Relaxed structures: Sn5S6

Films of Sn5S6 were cut with (010) or (110) faces. Each has the bulk's composition, and bare surfaces. The in-plane lattice was held at the bulk's, and all atoms relaxed.

Sn5S6 (C2/m), relaxed in HSE06:
{"group": "C2/m", "cell": {"a": 7.581, "b": 11.275, "c": 7.092, "beta": 103.18}, "sites": [["S", "4i", 0.182, 0, 0.7235], ["S", "8j", 0.1957, 0.1623, 0.1951], ["Sn", "2a", 0, 0, 0], ["Sn", "4g", 0, 0.3364, 0], ["Sn", "4h", 0, 0.167, 0.5]]}

Sn5S6 (C2/m), relaxed in r2SCAN+D3(BJ):
{"group": "C2/m", "cell": {"a": 7.454, "b": 11.125, "c": 7.055, "beta": 103.3}, "sites": [["S", "4i", 0.1877, 0, 0.7211], ["S", "8j", 0.2006, 0.1633, 0.2], ["Sn", "2a", 0, 0, 0], ["Sn", "4g", 0, 0.3408, 0], ["Sn", "4h", 0, 0.1708, 0.5]]}

The (010) surface of Sn5S6 (C2/m), 11.2 Å film, relaxed in HSE06:
22
Lattice="7.0922 0.1225 0 -1.8564 7.3487 0 0 0 22.4661" pbc="T T F"
Sn 2.618 3.736 6.49
S 5.093 2.115 6.843
S 0.143 5.356 6.843
Sn 0 0 7.281
Sn -0.928 3.674 8.204
S 1.392 2.358 8.344
S 3.844 5.113 8.344
Sn 0 0 10.34
S 5.162 2.355 10.345
Sn 2.618 3.736 10.295
S 0.074 5.116 10.345
S 1.002 1.442 12.121
Sn -0.928 3.674 12.126
S 4.234 6.029 12.121
Sn 3.546 0.061 12.171
S 4.772 1.438 14.122
S 0.464 6.033 14.122
Sn 0 0 14.262
Sn -0.928 3.674 15.185
S 1.071 1.681 15.623
S 4.165 5.79 15.623
Sn 3.546 0.061 15.977

The (010) surface of Sn5S6 (C2/m), 11.2 Å film, relaxed in r2SCAN+D3(BJ):
22
Lattice="7.0544 0.126 0 -1.8407 7.2251 0 0 0 22.4661" pbc="T T F"
Sn 2.607 3.676 6.492
S 5.05 2.062 6.865
S 0.163 5.289 6.865
Sn 0 0 7.259
Sn -0.92 3.613 8.242
S 1.411 2.294 8.367
S 3.802 5.057 8.367
Sn 0 0 10.302
Sn 2.607 3.676 10.339
S 5.117 2.289 10.364
S 0.097 5.062 10.364
Sn 3.527 0.063 12.127
S 1.017 1.45 12.102
S 4.196 5.901 12.102
Sn -0.92 3.613 12.164
S 4.723 1.445 14.1
S 0.491 5.906 14.1
Sn 0 0 14.224
Sn -0.92 3.613 15.207
S 1.084 1.676 15.601
S 4.13 5.675 15.601
Sn 3.527 0.063 15.975

The (110) surface of Sn5S6 (C2/m), 11.8 Å film, relaxed in HSE06:
22
Lattice="7.0924 0.0644 0 -0.9278 6.7265 0 0 0 23.387" pbc="T T F"
S 1.989 2.564 6.379
Sn 0.79 0.142 6.691
Sn 4.296 1.904 7.406
S 5.785 4.166 7.38
S 1.877 5.787 8.012
Sn 0.95 3.411 8.492
S 0.027 1.047 9.032
S 3.242 2.733 9.61
Sn 4.675 5.026 9.566
Sn 1.11 6.666 10.393
S -0.089 4.275 10.632
S 3.135 4.794 12.755
Sn 1.936 2.404 12.994
Sn 5.464 4.108 13.821
S -0.195 6.336 13.777
S 3.947 1.296 14.355
Sn 2.096 5.658 14.895
S 1.169 3.282 15.374
Sn 6.77 0.504 15.981
S 4.354 4.968 16.007
Sn 3.184 2.201 16.696
S 1.057 6.506 17.008

The (110) surface of Sn5S6 (C2/m), 11.8 Å film, relaxed in PBEsol:
22
Lattice="7.0048 -0.0002 0 -0.9764 6.6034 0 0 0 23.387" pbc="T T F"
S 2.07 2.34 6.582
Sn -0.079 6.519 6.917
S 5.793 3.854 7.538
Sn 4.355 1.578 7.624
S 1.958 5.523 8.332
Sn 1.001 3.139 8.701
S -0.02 0.819 9.212
Sn 4.606 4.761 9.699
S 3.296 2.426 9.855
Sn 1.044 6.376 10.727
S -0.1 3.958 10.895
S 3.028 4.907 12.492
Sn 1.885 2.489 12.66
S -0.368 6.44 13.532
Sn 5.327 4.104 13.688
S 3.925 1.443 14.175
Sn 1.927 5.726 14.686
S 0.97 3.343 15.055
Sn 6.555 0.684 15.763
S 4.14 5.011 15.849
Sn 3.007 2.346 16.47
S 0.858 6.525 16.805

The (110) surface of Sn5S6 (C2/m), 11.8 Å film, relaxed in r2SCAN:
22
Lattice="7.0972 0.0729 0 -0.9203 6.7156 0 0 0 23.387" pbc="T T F"
S 2.013 2.583 6.392
Sn 0.798 0.162 6.713
Sn 4.326 1.922 7.418
S 5.796 4.193 7.397
S 1.907 5.803 8.03
Sn 0.969 3.428 8.517
S 0.039 1.065 9.07
S 3.285 2.743 9.642
Sn 4.685 5.05 9.598
Sn 1.141 6.68 10.428
S -0.077 4.294 10.669
S 3.136 4.766 12.718
Sn 1.919 2.38 12.959
S -0.225 6.317 13.745
Sn 5.472 4.083 13.789
S 3.941 1.279 14.317
Sn 2.09 5.632 14.87
S 1.153 3.257 15.357
Sn 6.751 0.496 15.969
S 4.36 4.94 15.99
Sn 3.182 2.183 16.674
S 1.047 6.477 16.995

The (110) surface of Sn5S6 (C2/m), 11.8 Å film, relaxed in r2SCAN+D3(BJ):
22
Lattice="7.0546 0.0664 0 -0.9201 6.6312 0 0 0 23.387" pbc="T T F"
S 2.053 2.554 6.459
Sn 0.828 0.136 6.778
Sn 4.354 1.863 7.477
S 5.802 4.137 7.468
S 1.949 5.73 8.112
Sn 1.011 3.369 8.59
S 0.067 1.029 9.143
S 3.323 2.676 9.711
Sn 4.683 4.999 9.666
Sn 1.179 6.591 10.519
S -0.049 4.218 10.741
S 3.083 4.724 12.646
Sn 1.855 2.352 12.868
Sn 5.405 4.01 13.721
S -0.289 6.266 13.676
S 3.887 1.282 14.244
Sn 2.023 5.574 14.797
S 1.085 3.212 15.275
Sn 6.655 0.515 15.91
S 4.286 4.873 15.919
Sn 3.126 2.175 16.609
S 0.981 6.389 16.928
